Relaxed structures: LiAg3Cl2Br2

A uniaxial stress strained LiAg3Cl2Br2 along [100]. Positive strain is tensile. The atoms and the rest of the lattice relaxed, so that the only stress is the imposed one.

LiAg3Cl2Br2 (P4mm), -2% uniaxial strain along [100], relaxed in PBE (VASP):
{"group": "Pmm2", "cell": {"a": 3.94, "b": 4.047, "c": 11.5}, "sites": [["Ag", "1a", 0, 0, 0.5143], ["Ag", "1a", 0, 0, 0.9909], ["Ag", "1d", 0.5, 0.5, 0.2474], ["Br", "1a", 0, 0, 0.2378], ["Br", "1d", 0.5, 0.5, 0.5063], ["Cl", "1a", 0, 0, 0.7541], ["Cl", "1d", 0.5, 0.5, 0.9805], ["Li", "1d", 0.5, 0.5, 0.7687]]}

LiAg3Cl2Br2 (P4mm), -1% uniaxial strain along [100], relaxed in PBE (VASP):
{"group": "Pmm2", "cell": {"a": 3.981, "b": 4.037, "c": 11.411}, "sites": [["Ag", "1a", 0, 0, 0.5125], ["Ag", "1a", 0, 0, 0.9911], ["Ag", "1d", 0.5, 0.5, 0.2455], ["Br", "1a", 0, 0, 0.2396], ["Br", "1d", 0.5, 0.5, 0.5078], ["Cl", "1a", 0, 0, 0.7544], ["Cl", "1d", 0.5, 0.5, 0.9819], ["Li", "1d", 0.5, 0.5, 0.7673]]}

LiAg3Cl2Br2 (P4mm), +1% uniaxial strain along [100], relaxed in PBE (VASP):
{"group": "Pmm2", "cell": {"a": 4.004, "b": 4.061, "c": 11.307}, "sites": [["Ag", "1a", 0, 0, 0.0086], ["Ag", "1a", 0, 0, 0.489], ["Ag", "1d", 0.5, 0.5, 0.7559], ["Br", "1a", 0, 0, 0.759], ["Br", "1d", 0.5, 0.5, 0.4911], ["Cl", "1a", 0, 0, 0.2454], ["Cl", "1d", 0.5, 0.5, 0.017], ["Li", "1d", 0.5, 0.5, 0.234]]}

LiAg3Cl2Br2 (P4mm), +2% uniaxial strain along [100], relaxed in PBE (VASP):
{"group": "Pmm2", "cell": {"a": 3.989, "b": 4.101, "c": 11.258}, "sites": [["Ag", "1a", 0, 0, 0.0085], ["Ag", "1a", 0, 0, 0.4895], ["Ag", "1d", 0.5, 0.5, 0.7565], ["Br", "1a", 0, 0, 0.7585], ["Br", "1d", 0.5, 0.5, 0.4908], ["Cl", "1a", 0, 0, 0.2454], ["Cl", "1d", 0.5, 0.5, 0.0165], ["Li", "1d", 0.5, 0.5, 0.2344]]}

LiAg3Cl2Br2 (P4mm), +2% uniaxial strain along [100], other dimensions held, relaxed in PBE (VASP):
{"group": "Pmm2", "cell": {"a": 4.021, "b": 4.101, "c": 11.355}, "sites": [["Ag", "1a", 0, 0, 0.0088], ["Ag", "1a", 0, 0, 0.4883], ["Ag", "1d", 0.5, 0.5, 0.7558], ["Br", "1a", 0, 0, 0.76], ["Br", "1d", 0.5, 0.5, 0.4923], ["Cl", "1a", 0, 0, 0.2452], ["Cl", "1d", 0.5, 0.5, 0.017], ["Li", "1d", 0.5, 0.5, 0.2326]]}
